Relaxed structures: Sc3In3Al2N8

In Sc3In3Al2N8, one Sc atom in 6 (site 3 of 3) was replaced by Zr, Cd or Hf. All runs used one cell of 32 atoms, in which the atoms and the lattice relaxed.

Sc3In3Al2N8 (C2), relaxed in r2SCAN:
{"group": "C2", "cell": {"a": 6.378, "b": 12.834, "c": 5.414, "beta": 125.46}, "sites": [["Al", "2a", 0, 0.2446, 0], ["Al", "2a", 0, 0.4764, 0], ["In", "2a", 0, 0.0032, 0], ["In", "2b", 0, 0.6252, 0.5], ["In", "2b", 0, 0.8726, 0.5], ["N", "4c", 0.2248, 0.5008, 0.4482], ["N", "4c", 0.2304, 0.1379, 0.9931], ["N", "4c", 0.2337, 0.2515, 0.4857], ["N", "4c", 0.2342, 0.3764, 0.9936], ["Sc", "2a", 0, 0.7461, 0], ["Sc", "2b", 0, 0.125, 0.5], ["Sc", "2b", 0, 0.3737, 0.5]]}

Sc3In3Al2N8 (C2), relaxed in PBEsol:
{"group": "C2", "cell": {"a": 6.339, "b": 12.743, "c": 5.4, "beta": 125.22}, "sites": [["Al", "2a", 0, 0.2471, 0], ["Al", "2a", 0, 0.4813, 0], ["In", "2a", 0, 0.0026, 0], ["In", "2b", 0, 0.6257, 0.5], ["In", "2b", 0, 0.8727, 0.5], ["N", "4c", 0.2262, 0.5006, 0.4514], ["N", "4c", 0.2321, 0.3751, 0.9925], ["N", "4c", 0.2326, 0.2511, 0.4859], ["N", "4c", 0.2339, 0.1358, 0.9918], ["Sc", "2a", 0, 0.7465, 0], ["Sc", "2b", 0, 0.1248, 0.5], ["Sc", "2b", 0, 0.3743, 0.5]]}

Sc3In3Al2N8 (C2), relaxed in r2SCAN+D3(BJ):
{"group": "C2", "cell": {"a": 6.345, "b": 12.756, "c": 5.398, "beta": 125.36}, "sites": [["Al", "2a", 0, 0.2457, 0], ["Al", "2a", 0, 0.4786, 0], ["In", "2a", 0, 0.0028, 0], ["In", "2b", 0, 0.6254, 0.5], ["In", "2b", 0, 0.8728, 0.5], ["N", "4c", 0.2255, 0.5007, 0.4498], ["N", "4c", 0.232, 0.1368, 0.993], ["N", "4c", 0.2332, 0.3759, 0.9934], ["N", "4c", 0.2335, 0.2513, 0.4851], ["Sc", "2a", 0, 0.7463, 0], ["Sc", "2b", 0, 0.1249, 0.5], ["Sc", "2b", 0, 0.374, 0.5]]}

Sc3In3Al2N8 (C2), relaxed in HSE06:
{"group": "C2", "cell": {"a": 6.355, "b": 12.782, "c": 5.402, "beta": 125.43}, "sites": [["Al", "2a", 0, 0.2449, 0], ["Al", "2a", 0, 0.4773, 0], ["In", "2a", 0, 0.0033, 0], ["In", "2b", 0, 0.6254, 0.5], ["In", "2b", 0, 0.8726, 0.5], ["N", "4c", 0.2256, 0.5007, 0.45], ["N", "4c", 0.2312, 0.1371, 0.9931], ["N", "4c", 0.2344, 0.2514, 0.4867], ["N", "4c", 0.2345, 0.3762, 0.9934], ["Sc", "2a", 0, 0.7463, 0], ["Sc", "2b", 0, 0.125, 0.5], ["Sc", "2b", 0, 0.3741, 0.5]]}

Zr substituting for Sc (site 3 of 3) in Sc3In3Al2N8 (C2), 1 in 6, relaxed in r2SCAN:
32
Lattice="6.4154 0 -0.0236 3.2077 -6.4415 -0.0118 0.0336 0 -8.845" pbc="T T T"
Al 6.439 -6.094 -8.856
N 7.943 -4.823 -8.855
Sc 3.228 -3.193 -8.836
Al 6.476 -3.155 -8.833
N 1.524 -1.788 -8.832
In 0.05 -0.034 -8.807
N 3.232 -0.013 -6.888
In 4.837 -4.791 -6.651
Sc 8.044 -4.814 -6.663
N 6.502 -3.237 -6.725
In 4.837 -1.613 -6.651
N 3.172 -3.237 -6.578
Sc 1.629 -1.621 -6.64
N 6.442 -0.013 -6.415
N 8.146 -4.823 -4.471
Al 3.198 -3.155 -4.469
Sc 6.445 -3.193 -4.467
In 3.208 -0.034 -4.473
Al 3.235 -6.094 -4.447
N 4.746 -4.849 -4.419
N 1.734 -1.788 -4.448
N 4.693 -1.802 -4.414
N 6.405 -0.018 -2.489
N 3.287 -3.235 -2.28
Sc 4.82 -4.829 -2.229
In 8.028 -4.787 -2.241
N 6.353 -3.235 -2.178
In 1.612 -1.605 -2.217
Zr 4.82 -1.642 -2.229
N 3.235 -0.018 -1.969
N 4.893 -4.849 -0.039
N 4.947 -1.802 -0.044

Zr substituting for Sc (site 3 of 3) in Sc3In3Al2N8 (C2), 1 in 6, relaxed in PBEsol:
32
Lattice="6.3778 0 -0.0265 3.1889 -6.3951 -0.0132 0.0374 0 -8.8444" pbc="T T T"
Al 6.409 -6.105 -8.859
N 7.899 -4.781 -8.854
Sc 3.213 -3.175 -8.836
Al 6.433 -3.159 -8.838
N 1.535 -1.757 -8.828
In 0.054 -0.024 -8.809
N 3.215 -0.012 -6.877
In 4.811 -4.758 -6.653
Sc 8 -4.785 -6.666
N 6.475 -3.21 -6.72
In 4.811 -1.605 -6.653
N 3.148 -3.21 -6.586
Sc 1.623 -1.607 -6.64
N 6.408 -0.012 -6.429
N 8.101 -4.781 -4.479
Al 3.19 -3.159 -4.468
Sc 6.41 -3.175 -4.47
N 1.71 -1.757 -4.452
In 3.191 -0.024 -4.471
Al 3.214 -6.105 -4.447
N 4.699 -4.79 -4.415
N 4.693 -1.766 -4.41
N 6.371 -0.015 -2.476
N 3.276 -3.208 -2.278
Sc 4.793 -4.798 -2.231
In 7.982 -4.751 -2.244
N 6.31 -3.208 -2.184
In 1.604 -1.597 -2.218
Zr 4.793 -1.625 -2.231
N 3.215 -0.015 -1.986
N 4.893 -1.766 -0.051
N 4.886 -4.79 -0.047

Zr substituting for Sc (site 3 of 3) in Sc3In3Al2N8 (C2), 1 in 6, relaxed in r2SCAN+D3(BJ):
32
Lattice="6.379 0 -0.0242 3.1895 -6.4027 -0.0121 0.0344 0 -8.8256" pbc="T T T"
Al 6.403 -6.086 -8.836
N 7.901 -4.798 -8.836
Sc 3.211 -3.176 -8.818
Al 6.437 -3.146 -8.819
N 1.525 -1.762 -8.812
In 0.05 -0.027 -8.787
N 3.214 -0.011 -6.864
N 6.465 -3.216 -6.716
In 4.81 -4.764 -6.637
Sc 8 -4.787 -6.649
N 3.155 -3.216 -6.559
Sc 1.621 -1.61 -6.625
In 4.81 -1.605 -6.637
N 6.406 -0.011 -6.411
N 8.098 -4.798 -4.463
Sc 6.409 -3.176 -4.457
Al 3.184 -3.146 -4.456
In 3.191 -0.027 -4.463
Al 3.217 -6.086 -4.438
N 4.713 -4.814 -4.409
N 1.716 -1.762 -4.438
N 4.679 -1.775 -4.406
N 6.372 -0.015 -2.475
N 3.265 -3.215 -2.285
Sc 4.793 -4.803 -2.225
In 7.982 -4.759 -2.237
N 6.321 -3.215 -2.164
In 1.603 -1.597 -2.212
Zr 4.793 -1.627 -2.225
N 3.214 -0.015 -1.974
N 4.873 -4.814 -0.041
N 4.907 -1.775 -0.044

Zr substituting for Sc (site 3 of 3) in Sc3In3Al2N8 (C2), 1 in 6, relaxed in HSE06:
32
Lattice="6.3891 0 -0.0207 3.1945 -6.4102 -0.0103 0.0296 0 -8.8308" pbc="T T T"
Al 6.41 -6.082 -8.839
N 7.909 -4.8 -8.837
Sc 3.212 -3.178 -8.823
Al 6.444 -3.146 -8.817
N 1.52 -1.768 -8.817
In 0.046 -0.035 -8.795
N 3.216 -0.013 -6.863
N 6.471 -3.221 -6.707
In 4.814 -4.768 -6.639
Sc 8.009 -4.795 -6.649
N 3.157 -3.221 -6.571
Sc 1.619 -1.611 -6.628
In 4.814 -1.608 -6.639
N 6.412 -0.013 -6.414
N 8.108 -4.8 -4.461
Sc 6.416 -3.178 -4.454
Al 3.184 -3.146 -4.46
In 3.193 -0.035 -4.462
Al 3.218 -6.082 -4.438
N 4.723 -4.822 -4.409
N 1.719 -1.768 -4.44
N 4.679 -1.78 -4.404
N 6.378 -0.018 -2.468
N 3.273 -3.218 -2.271
Sc 4.799 -4.809 -2.223
In 7.994 -4.762 -2.234
N 6.326 -3.218 -2.176
In 1.605 -1.6 -2.213
Zr 4.799 -1.631 -2.223
N 3.22 -0.018 -1.979
N 4.875 -4.822 -0.037
N 4.919 -1.78 -0.043

Cd substituting for Sc (site 3 of 3) in Sc3In3Al2N8 (C2), 1 in 6, relaxed in r2SCAN:
32
Lattice="6.4107 0 -0.0225 3.2054 -6.448 -0.0112 0.0323 0 -8.8486" pbc="T T T"
Al 6.397 -6.103 -8.859
Al 6.512 -3.146 -8.865
In 6.435 -0.046 -8.868
N 7.943 -4.86 -8.838
N 1.569 -1.768 -8.823
N 5.014 -1.828 -8.816
N 3.217 -0.005 -6.879
In 4.832 -4.785 -6.653
Sc 8.038 -4.825 -6.665
N 6.507 -3.244 -6.71
In 4.832 -1.605 -6.653
N 3.158 -3.244 -6.596
Sc 1.627 -1.606 -6.642
N 0.036 -0.005 -6.405
N 8.132 -4.86 -4.491
N 1.685 -1.768 -4.462
N 4.65 -1.828 -4.49
Al 3.268 -6.103 -4.448
N 4.797 -4.869 -4.419
Sc 6.396 -3.155 -4.441
Al 3.152 -3.146 -4.442
In 3.229 -0.046 -4.439
N 3.266 -6.412 -2.476
N 3.198 -3.295 -2.319
In 8.021 -4.864 -2.24
Sc 4.816 -4.789 -2.229
In 1.611 -1.618 -2.218
Cd 4.816 -1.612 -2.229
N 6.434 -3.295 -2.139
N 6.366 -6.412 -1.982
N 4.835 -4.869 -0.039
Sc 3.236 -3.155 -0.017

Cd substituting for Sc (site 3 of 3) in Sc3In3Al2N8 (C2), 1 in 6, relaxed in PBEsol:
32
Lattice="6.3669 0 -0.026 3.1834 -6.3955 -0.013 0.0368 0 -8.8584" pbc="T T T"
Al 6.359 -6.114 -8.871
Al 6.461 -3.154 -8.877
In 6.399 -0.037 -8.88
N 7.89 -4.807 -8.847
N 4.964 -1.788 -8.833
N 1.586 -1.726 -8.826
N 3.199 -0.001 -6.874
Sc 7.986 -4.791 -6.676
In 4.803 -4.744 -6.663
N 6.473 -3.212 -6.718
Sc 1.619 -1.591 -6.65
In 4.803 -1.595 -6.663
N 3.132 -3.212 -6.608
N 0.04 -0.001 -6.427
Al 3.247 -6.114 -4.455
N 8.082 -4.807 -4.505
Sc 6.358 -3.134 -4.45
N 4.641 -1.788 -4.493
N 1.653 -1.726 -4.475
N 4.742 -4.801 -4.419
Al 3.145 -3.154 -4.45
In 3.206 -0.037 -4.447
N 3.245 -6.364 -2.467
N 3.181 -3.265 -2.32
In 7.968 -4.83 -2.247
Sc 4.784 -4.75 -2.234
In 1.601 -1.614 -2.221
Cd 4.784 -1.604 -2.234
N 6.388 -3.265 -2.148
N 6.324 -6.364 -2.001
N 4.826 -4.801 -0.049
Sc 3.21 -3.134 -0.018

Cd substituting for Sc (site 3 of 3) in Sc3In3Al2N8 (C2), 1 in 6, relaxed in r2SCAN+D3(BJ):
32
Lattice="6.374 0 -0.0231 3.187 -6.4053 -0.0115 0.033 0 -8.8347" pbc="T T T"
Al 6.467 -3.144 -8.85
In 6.4 -0.04 -8.856
Al 6.36 -6.094 -8.846
N 7.895 -4.823 -8.825
N 4.976 -1.801 -8.804
N 1.571 -1.74 -8.808
N 3.2 -0.004 -6.862
Sc 7.992 -4.796 -6.655
N 6.47 -3.221 -6.703
In 4.805 -4.756 -6.643
N 3.141 -3.221 -6.584
Sc 1.618 -1.595 -6.632
In 4.805 -1.596 -6.643
N 0.036 -0.004 -6.402
N 8.089 -4.823 -4.485
N 4.635 -1.801 -4.482
N 1.666 -1.74 -4.456
Al 3.25 -6.094 -4.44
N 4.755 -4.823 -4.411
Al 3.143 -3.144 -4.436
Sc 6.362 -3.137 -4.435
In 3.211 -0.04 -4.431
N 3.247 -6.371 -2.465
N 3.179 -3.271 -2.317
Sc 4.789 -4.758 -2.226
In 7.976 -4.834 -2.238
In 1.602 -1.61 -2.214
Cd 4.789 -1.604 -2.226
N 6.399 -3.271 -2.135
N 6.33 -6.371 -1.987
N 4.823 -4.823 -0.041
Sc 3.215 -3.137 -0.017

Cd substituting for Sc (site 3 of 3) in Sc3In3Al2N8 (C2), 1 in 6, relaxed in HSE06:
32
Lattice="6.3875 0 -0.0207 3.1937 -6.4224 -0.0104 0.0298 0 -8.8326" pbc="T T T"
Al 6.369 -6.09 -8.842
N 7.914 -4.84 -8.818
Al 6.484 -3.14 -8.844
N 1.566 -1.75 -8.808
N 4.99 -1.814 -8.798
In 6.409 -0.048 -8.849
N 3.203 -0.006 -6.859
Sc 8.007 -4.81 -6.65
N 6.483 -3.232 -6.692
In 4.813 -4.764 -6.64
N 3.143 -3.232 -6.588
Sc 1.619 -1.6 -6.63
In 4.813 -1.601 -6.64
N 0.036 -0.006 -6.4
N 8.099 -4.84 -4.483
N 1.673 -1.75 -4.451
N 4.636 -1.814 -4.482
Al 3.257 -6.09 -4.438
N 4.779 -4.843 -4.41
Al 3.142 -3.14 -4.436
Sc 6.372 -3.147 -4.432
In 3.217 -0.048 -4.431
N 3.254 -6.381 -2.464
N 3.182 -3.284 -2.31
Sc 4.798 -4.774 -2.224
In 7.992 -4.846 -2.234
In 1.604 -1.612 -2.213
Cd 4.798 -1.604 -2.224
N 6.414 -3.284 -2.138
N 6.342 -6.381 -1.984
N 4.817 -4.843 -0.038
Sc 3.224 -3.147 -0.015

Hf substituting for Sc (site 3 of 3) in Sc3In3Al2N8 (C2), 1 in 6, relaxed in r2SCAN:
32
Lattice="6.4103 0 -0.0215 3.2051 -6.4281 -0.0107 0.0307 0 -8.8452" pbc="T T T"
Al 6.438 -6.09 -8.855
N 7.931 -4.809 -8.857
Sc 3.222 -3.185 -8.833
Al 6.462 -3.153 -8.833
N 1.518 -1.785 -8.833
In 0.048 -0.032 -8.809
N 3.229 -0.013 -6.887
In 4.831 -4.785 -6.65
Sc 8.036 -4.804 -6.661
N 6.489 -3.226 -6.723
In 4.831 -1.609 -6.65
N 3.172 -3.226 -6.577
Sc 1.626 -1.617 -6.639
N 6.432 -0.013 -6.413
N 8.141 -4.809 -4.465
Al 3.2 -3.153 -4.467
Sc 6.439 -3.185 -4.467
In 3.203 -0.032 -4.47
Al 3.224 -6.09 -4.445
N 4.728 -4.835 -4.415
N 1.734 -1.785 -4.446
N 4.693 -1.79 -4.395
N 6.384 -0.033 -2.484
N 3.295 -3.219 -2.275
Sc 4.815 -4.82 -2.227
In 8.021 -4.774 -2.238
N 6.336 -3.219 -2.18
In 1.61 -1.603 -2.217
Hf 4.815 -1.642 -2.227
N 3.247 -0.033 -1.971
N 4.938 -1.79 -0.06
N 4.903 -4.835 -0.04

Hf substituting for Sc (site 3 of 3) in Sc3In3Al2N8 (C2), 1 in 6, relaxed in PBEsol:
32
Lattice="6.3748 0 -0.0244 3.1874 -6.3866 -0.0122 0.0345 0 -8.8437" pbc="T T T"
Al 6.407 -6.104 -8.857
N 7.887 -4.768 -8.853
Sc 3.209 -3.17 -8.833
Al 6.426 -3.157 -8.835
N 1.532 -1.754 -8.827
In 0.052 -0.022 -8.81
N 3.214 -0.012 -6.875
In 4.807 -4.755 -6.651
Sc 7.994 -4.779 -6.663
N 6.465 -3.203 -6.717
In 4.807 -1.602 -6.651
N 3.149 -3.203 -6.585
Sc 1.62 -1.604 -6.639
N 6.4 -0.012 -6.427
N 8.102 -4.768 -4.474
Al 3.188 -3.157 -4.467
Sc 6.405 -3.17 -4.469
N 1.707 -1.754 -4.451
In 3.188 -0.022 -4.468
Al 3.207 -6.104 -4.446
N 4.689 -4.784 -4.411
N 4.69 -1.759 -4.393
N 6.353 -0.028 -2.473
N 3.282 -3.197 -2.272
Sc 4.79 -4.793 -2.229
In 7.977 -4.742 -2.241
N 6.297 -3.197 -2.186
In 1.602 -1.596 -2.217
Hf 4.79 -1.626 -2.229
N 3.227 -0.028 -1.985
N 4.889 -1.759 -0.065
N 4.891 -4.784 -0.047

Hf substituting for Sc (site 3 of 3) in Sc3In3Al2N8 (C2), 1 in 6, relaxed in r2SCAN+D3(BJ):
32
Lattice="6.3747 0 -0.0224 3.1874 -6.3907 -0.0112 0.0319 0 -8.8246" pbc="T T T"
Al 6.403 -6.084 -8.835
N 7.892 -4.786 -8.836
Sc 3.206 -3.171 -8.814
Al 6.425 -3.142 -8.816
N 1.52 -1.759 -8.813
In 0.048 -0.026 -8.789
N 3.212 -0.011 -6.861
N 6.454 -3.205 -6.715
In 4.805 -4.759 -6.635
Sc 7.992 -4.778 -6.646
N 3.156 -3.205 -6.556
Sc 1.618 -1.607 -6.624
In 4.805 -1.601 -6.635
N 6.398 -0.011 -6.409
N 8.093 -4.786 -4.457
Sc 6.404 -3.171 -4.457
Al 3.185 -3.142 -4.455
In 3.187 -0.026 -4.459
Al 3.206 -6.084 -4.436
N 4.698 -4.805 -4.405
N 1.715 -1.759 -4.435
N 4.68 -1.763 -4.387
N 6.352 -0.029 -2.469
N 3.274 -3.198 -2.281
Sc 4.789 -4.797 -2.223
In 7.976 -4.747 -2.234
N 6.304 -3.198 -2.165
In 1.602 -1.595 -2.212
Hf 4.789 -1.629 -2.223
N 3.226 -0.029 -1.977
N 4.898 -1.763 -0.059
N 4.88 -4.805 -0.041

Hf substituting for Sc (site 3 of 3) in Sc3In3Al2N8 (C2), 1 in 6, relaxed in HSE06:
32
Lattice="6.3855 0 -0.0197 3.1928 -6.4039 -0.0098 0.0281 0 -8.8298" pbc="T T T"
Al 6.409 -6.08 -8.837
N 7.901 -4.79 -8.837
Sc 3.208 -3.176 -8.82
Al 6.436 -3.145 -8.814
N 1.516 -1.767 -8.816
In 0.046 -0.034 -8.795
N 3.215 -0.012 -6.861
N 6.463 -3.215 -6.705
In 4.81 -4.765 -6.637
Sc 8.003 -4.791 -6.647
N 3.158 -3.215 -6.569
Sc 1.617 -1.609 -6.627
In 4.81 -1.606 -6.637
N 6.405 -0.012 -6.413
N 8.105 -4.79 -4.457
Sc 6.413 -3.176 -4.455
Al 3.185 -3.145 -4.461
In 3.189 -0.034 -4.459
Al 3.212 -6.08 -4.438
N 4.712 -4.815 -4.406
N 1.719 -1.767 -4.439
N 4.678 -1.775 -4.39
N 6.363 -0.03 -2.468
N 3.277 -3.208 -2.264
Sc 4.796 -4.805 -2.222
In 7.989 -4.755 -2.232
N 6.315 -3.208 -2.18
In 1.603 -1.6 -2.212
Hf 4.796 -1.63 -2.222
N 3.23 -0.03 -1.976
N 4.914 -1.775 -0.055
N 4.88 -4.815 -0.039
